Tetragonal ScZrSn2Sb2 from first principles

ScZrSn2Sb2 was modelled from HfZrSn2Sb2 (P4mm) by replacing Hf by Sc.

Method
We optimised the atoms and lattice with plane-wave r2SCAN in our DFT code, keeping the symmetry. For comparison we relaxed it with the hybrid HSE06 (our DFT code), PBEsol (our DFT code) and the machine-learned potential PET-OMat-S.

Computing times, on virtual CPUs of a shared AMD EPYC server
Method | k-points | One run
r2SCAN (our DFT code) | 10×10×5 | 80 s on 1 CPU
PBEsol (our DFT code) | 10×10×5 | 51 s on 1 CPU
TM (VASP) | 10×10×5 | not given
r2SCAN+SOC (our DFT code) | 10×10×5 | 2.2 min on 4 CPUs
HSE06 (our DFT code) | 8×8×4 | 87 s on 4 CPUs
PET-OMat-S | n/a | under 1 s on 1 CPU
One run is the wall time to compute the 6-atom cell from scratch, at fixed geometry with those k-points, plus any analysis of its bands, orbitals and charges, which differs between methods.

HSE06 tends to make a metal's bands too wide and its moments too large, so a GGA is often nearer to measurement. The density of states is a broadened average over interpolated bands, and can be 20% or more from the value at the Fermi level itself.

Structure
The crystal is tetragonal (P4mm). Its primitive cell in extended XYZ format, in Å:
6
Lattice="4.0572 0 0 0 4.0572 0 0 0 8.8859" pbc="T T T"
Zr 2.029 2.029 4.09
Sn 2.029 0 6.485
Sn 0 2.029 6.485
Sb 0 0 3.177
Sb 2.029 2.029 1.015
Sc 0 0 0.026

Properties
Property | Method and value
Formation energy (eV/atom) | r2SCAN gives −0.520, HSE06 gives −0.529, PBEsol gives −0.542, PET-OMat-S gives −0.456
Volume per atom (Å³) | r2SCAN gives 24.38, HSE06 gives 24.09, PBEsol gives 23.54, PET-OMat-S gives 24.61
Bulk modulus (GPa) | HSE06 gives 80, PBEsol gives 81, PET-OMat-S gives 67
Density of states at E_F (states/eV per atom) | r2SCAN gives 0.55, HSE06 gives 0.42, PBEsol gives 0.58
Shear modulus (GPa) | PBEsol gives 36, PET-OMat-S gives 25
Debye temperature from elasticity (K) | PBEsol gives 258, PET-OMat-S gives 219

It has no band gap in r2SCAN, and the states at the Fermi level are mainly Sb p, Sc d, Sn p and Zr d. It has none in HSE06 either.

Stability
At 0 K, r2SCAN finds no imaginary vibration at the zone centre.